Relaxed structures: Sr2FeSnO6

In Sr2FeSnO6, every Sr atom was replaced by Ca, Ba or Pb. Each began in the structure of Sr2FeSnO6, and the atoms and the lattice relaxed within its symmetry.

Sr2FeSnO6 (P4/mmm), spin-polarized, unstable to distortion according to a learned potential, relaxed in PBEsol (VASP):
{"group": "P4/mmm", "cell": {"a": 3.965, "c": 7.803}, "sites": [["Fe", "1d", 0.5, 0.5, 0.5], ["O", "2e", 0, 0.5, 0.5], ["O", "2f", 0, 0.5, 0], ["O", "2h", 0.5, 0.5, 0.2656], ["Sn", "1c", 0.5, 0.5, 0], ["Sr", "2g", 0, 0, 0.2704]]}

Ca2FeSnO6 (P4/mmm), held on the lattice of Sr2FeSnO6, spin-polarized, relaxed in PBEsol (VASP):
{"group": "P4/mmm", "cell": {"a": 3.965, "c": 7.803}, "sites": [["Ca", "2g", 0, 0, 0.2806], ["Fe", "1d", 0.5, 0.5, 0.5], ["O", "2e", 0, 0.5, 0.5], ["O", "2f", 0, 0.5, 0], ["O", "2h", 0.5, 0.5, 0.2672], ["Sn", "1c", 0.5, 0.5, 0]]}
